Relaxed structures: YLuO3

In YLuO3, every Lu atom was replaced by Al, Sc or Ti. Each began in the structure of YLuO3, and the atoms and the lattice relaxed within its symmetry.

YLuO3 (R-3c), unstable to distortion according to a learned potential, relaxed in PBEsol (VASP):
{"group": "R-3c", "cell": {"a": 5.808, "c": 14.158}, "sites": [["Lu", "6b", 0, 0, 0], ["O", "18e", 0, 0.3701, 0.25], ["Y", "6a", 0, 0, 0.25]]}

YScO3 (R-3c), held on the lattice of YLuO3, relaxed in PBEsol (VASP):
{"group": "R-3c", "cell": {"a": 5.808, "c": 14.158}, "sites": [["O", "18e", 0, 0.3817, 0.25], ["Sc", "6b", 0, 0, 0], ["Y", "6a", 0, 0, 0.25]]}
